Relaxed structures: HfO2

Films of HfO2 with (100) faces were cut to different thicknesses. Each has the bulk's composition, and bare surfaces. The in-plane lattice was held at the bulk's, and all atoms relaxed.

The (100) surface of HfO2 (P42/nmc), 3.6 Å film, relaxed in PBEsol (VASP):
6
Lattice="3.5522 0 0 0 5.131 0 0 0 14.7761" pbc="T T F"
O 0 1.372 6.449
O 0 3.759 6.449
Hf 1.776 2.566 6.907
Hf 0 0 7.869
O 1.776 1.194 8.327
O 1.776 3.937 8.327

The (100) surface of HfO2 (P42/nmc), 7.1 Å film, relaxed in PBEsol (VASP):
12
Lattice="3.5522 0 0 0 5.131 0 0 0 18.3283" pbc="T T F"
O 0 4.221 6.349
O 0 1.829 6.404
Hf 1.776 3.086 6.759
Hf 0 0.471 7.86
O 1.776 4.503 8.146
O 1.776 1.83 8.319
O 0 0.735 10.009
O 0 3.194 10.182
Hf 1.776 2.094 10.468
Hf 0 4.61 11.569
O 1.776 0.736 11.924
O 1.776 3.475 11.979

The (100) surface of HfO2 (P42/nmc), 10.7 Å film, relaxed in PBEsol (VASP):
18
Lattice="3.5522 0 0 0 5.131 0 0 0 21.8805" pbc="T T F"
O 0 2.219 6.339
O 0 4.618 6.276
Hf 1.776 3.484 6.673
Hf 0 0.862 7.807
O 1.776 4.888 8.078
O 1.776 2.223 8.229
O 0 1.18 9.95
O 0 3.645 10.084
Hf 1.776 2.612 10.321
Hf 0 5.085 11.56
O 1.776 4.051 11.796
O 1.776 1.385 11.93
O 0 0.343 13.652
O 0 2.809 13.802
Hf 1.776 1.704 14.073
Hf 0 4.212 15.208
O 1.776 0.346 15.541
O 1.776 3.079 15.604

The (100) surface of HfO2 (P42/nmc), 14.2 Å film, relaxed in PBEsol (VASP):
24
Lattice="3.5522 0 0 0 5.131 0 0 0 25.4327" pbc="T T F"
O 0 4.976 6.211
O 0 2.576 6.276
Hf 1.776 3.843 6.603
Hf 0 1.218 7.748
O 1.776 0.111 8.015
O 1.776 2.58 8.159
O 0 1.547 9.887
O 0 4.022 10.022
Hf 1.776 2.994 10.236
Hf 0 0.329 11.518
O 1.776 4.426 11.738
O 1.776 1.768 11.841
O 0 0.797 13.592
O 0 3.271 13.695
Hf 1.776 2.237 13.915
Hf 0 4.702 15.196
O 1.776 3.675 15.411
O 1.776 1.019 15.546
O 0 5.117 17.274
O 0 2.455 17.418
Hf 1.776 1.347 17.685
Hf 0 3.854 18.829
O 1.776 2.721 19.222
O 1.776 5.121 19.156
